Relaxed structures: Pd2NiAu

In Pd2NiAu, one Au atom in 8 was replaced by Li, Zn or Hg. All runs used one cell of 32 atoms, in which the atoms and the lattice relaxed.

Pd2NiAu (P4/mmm), spin-polarized, relaxed in PBEsol:
{"group": "P4/mmm", "cell": {"a": 2.776, "c": 7.365}, "sites": [["Au", "1b", 0, 0, 0.5], ["Ni", "1a", 0, 0, 0], ["Pd", "2h", 0.5, 0.5, 0.222]]}

Li substituting for Au in Pd2NiAu (P4/mmm), 1 in 8, spin-polarized, relaxed in PBEsol:
{"group": "I4/mmm", "cell": {"a": 7.806, "c": 14.767}, "sites": [["Au", "2b", 0, 0, 0.5], ["Au", "4c", 0, 0.5, 0], ["Au", "8h", 0.2442, 0.2442, 0], ["Li", "2a", 0, 0, 0], ["Ni", "4d", 0, 0.5, 0.25], ["Ni", "4e", 0, 0, 0.2502], ["Ni", "8f", 0.25, 0.25, 0.25], ["Pd", "16n", 0, 0.2483, 0.1382], ["Pd", "16n", 0, 0.2503, 0.3622]]}

Zn substituting for Au in Pd2NiAu (P4/mmm), 1 in 8, spin-polarized, relaxed in PBEsol:
{"group": "I4/mmm", "cell": {"a": 7.831, "c": 14.693}, "sites": [["Au", "2b", 0, 0, 0.5], ["Au", "4c", 0, 0.5, 0], ["Au", "8h", 0.2458, 0.2458, 0], ["Ni", "4d", 0, 0.5, 0.25], ["Ni", "4e", 0, 0, 0.2506], ["Ni", "8f", 0.25, 0.25, 0.25], ["Pd", "16n", 0, 0.2476, 0.1377], ["Pd", "16n", 0, 0.2504, 0.3618], ["Zn", "2a", 0, 0, 0]]}

Hg substituting for Au in Pd2NiAu (P4/mmm), 1 in 8, spin-polarized, relaxed in PBEsol:
{"group": "I4/mmm", "cell": {"a": 7.899, "c": 14.627}, "sites": [["Au", "2b", 0, 0, 0.5], ["Au", "4c", 0, 0.5, 0], ["Au", "8h", 0.248, 0.248, 0.5], ["Hg", "2a", 0, 0, 0], ["Ni", "4d", 0, 0.5, 0.25], ["Ni", "4e", 0, 0, 0.2497], ["Ni", "8f", 0.25, 0.25, 0.25], ["Pd", "16n", 0, 0.2497, 0.3605], ["Pd", "16n", 0, 0.2509, 0.1393]]}
